Relaxed structures: Sn2SiGe2

In Sn2SiGe2, every Sn atom was replaced by Pd or Pb. Each began in the structure of Sn2SiGe2, and the atoms and the lattice relaxed within its symmetry.

Pd2SiGe2 (R3m), unstable to distortion according to a learned potential, relaxed in PBEsol (VASP):
{"group": "R3m", "cell": {"a": 3.932, "c": 45.468}, "sites": [["Ge", "3a", 0, 0, 0.0892], ["Ge", "3a", 0, 0, 0.4436], ["Ge", "3a", 0, 0, 0.4976], ["Ge", "3a", 0, 0, 0.9012], ["Pd", "3a", 0, 0, 0.0339], ["Pd", "3a", 0, 0, 0.252], ["Pd", "3a", 0, 0, 0.307], ["Pd", "3a", 0, 0, 0.6643], ["Si", "3a", 0, 0, 0.7133], ["Si", "3a", 0, 0, 0.848]]}

Pb2SiGe2 (R3m), unstable to distortion according to a learned potential, relaxed in PBEsol (VASP):
{"group": "R3m", "cell": {"a": 3.941, "c": 61.994}, "sites": [["Ge", "3a", 0, 0, 0.1085], ["Ge", "3a", 0, 0, 0.4555], ["Ge", "3a", 0, 0, 0.4954], ["Ge", "3a", 0, 0, 0.8799], ["Pb", "3a", 0, 0, 0.0646], ["Pb", "3a", 0, 0, 0.2384], ["Pb", "3a", 0, 0, 0.2901], ["Pb", "3a", 0, 0, 0.6661], ["Si", "3a", 0, 0, 0.7102], ["Si", "3a", 0, 0, 0.8415]]}

Pb2SiGe2 (R3m), held on the lattice of Sn2SiGe2, relaxed in r2SCAN (VASP):
{"group": "R3m", "cell": {"a": 4.23, "c": 52.221}, "sites": [["Ge", "3a", 0, 0, 0.1078], ["Ge", "3a", 0, 0, 0.4532], ["Ge", "3a", 0, 0, 0.4996], ["Ge", "3a", 0, 0, 0.8891], ["Pb", "3a", 0, 0, 0.0567], ["Pb", "3a", 0, 0, 0.2406], ["Pb", "3a", 0, 0, 0.2956], ["Pb", "3a", 0, 0, 0.657], ["Si", "3a", 0, 0, 0.7062], ["Si", "3a", 0, 0, 0.8441]]}

Pb2SiGe2 (R3m), held on the lattice of Sn2SiGe2, relaxed in PBEsol (VASP):
{"group": "R3m", "cell": {"a": 4.21, "c": 52.26}, "sites": [["Ge", "3a", 0, 0, 0.1084], ["Ge", "3a", 0, 0, 0.4533], ["Ge", "3a", 0, 0, 0.4998], ["Ge", "3a", 0, 0, 0.8885], ["Pb", "3a", 0, 0, 0.0573], ["Pb", "3a", 0, 0, 0.2402], ["Pb", "3a", 0, 0, 0.2951], ["Pb", "3a", 0, 0, 0.6574], ["Si", "3a", 0, 0, 0.7065], ["Si", "3a", 0, 0, 0.8434]]}
